Zr4Ta4CuAu3 (I4mm)

Zr4Ta4CuAu3 was built from ZrTaAg (P4/nmm) by replacing 75% of the Ag by Au in an ordered pattern, then replacing Ag by Cu.

We optimised the atoms and lattice with plane-wave r2SCAN, keeping the symmetry. For comparison we relaxed it with the hybrid HSE06 and PBEsol.

Computing times, on virtual CPUs of a shared AMD EPYC server
Method | k-points | One run
r2SCAN | 6×6×6 | 1.7 min on 1 CPU
PBEsol | 6×6×6 | 68 s on 1 CPU
r2SCAN+D3(BJ)-ATM | 6×6×6 | 74 s on 1 CPU
HSE06 | 6×6×6 | 87 s on 12 CPUs
One run is the wall time to compute the 12-atom cell from scratch, at fixed geometry with those k-points, plus any analysis of its bands, orbitals and charges, which differs between methods.

HSE06 tends to make a metal's bands too wide and its moments too large, so a GGA is often nearer to measurement. The density of states is a broadened average over interpolated bands, and can be 20% or more from the value at the Fermi level itself.

The crystal is tetragonal (I4mm). Its primitive cell in POSCAR format:
Zr4Ta4CuAu3
1.0
-3.4473 3.4473 0
-3.4473 -3.4473 0
3.4473 0 9.4901
Zr Au Cu Ta
4 3 1 4
Direct
0.8681 0.8681 0.2363
0.3681 0.3681 0.2363
0.631 0.131 0.7621
0.1316 0.6316 0.7631
0.2111 0.2111 0.9223
0.7111 0.7111 0.9223
0.2922 0.7922 0.0845
0.7892 0.2892 0.0784
0.0373 0.0373 0.5746
0.5373 0.5373 0.5746
0.4623 0.9623 0.4246
0.9605 0.4605 0.421

At 0 K, r2SCAN finds no imaginary vibration at the zone centre.

Property | Method and value
Formation energy (eV/atom) | r2SCAN gives −0.275, HSE06 gives −0.272, PBEsol gives −0.273
Volume per atom (Å³) | r2SCAN gives 18.80, HSE06 gives 18.84, PBEsol gives 18.31
Bulk modulus (GPa) | PBEsol gives 161
Density of states within 0.4 eV of E_F (states/eV per atom) | r2SCAN gives 0.79, HSE06 gives 0.64, PBEsol gives 0.81
Shear modulus (GPa) | PBEsol gives 59

It has no band gap in r2SCAN, and the states at the Fermi level are mainly Ta d and Zr d. It has none in HSE06 either. The force field EAM disagrees on the shear modulus, giving 41 GPa.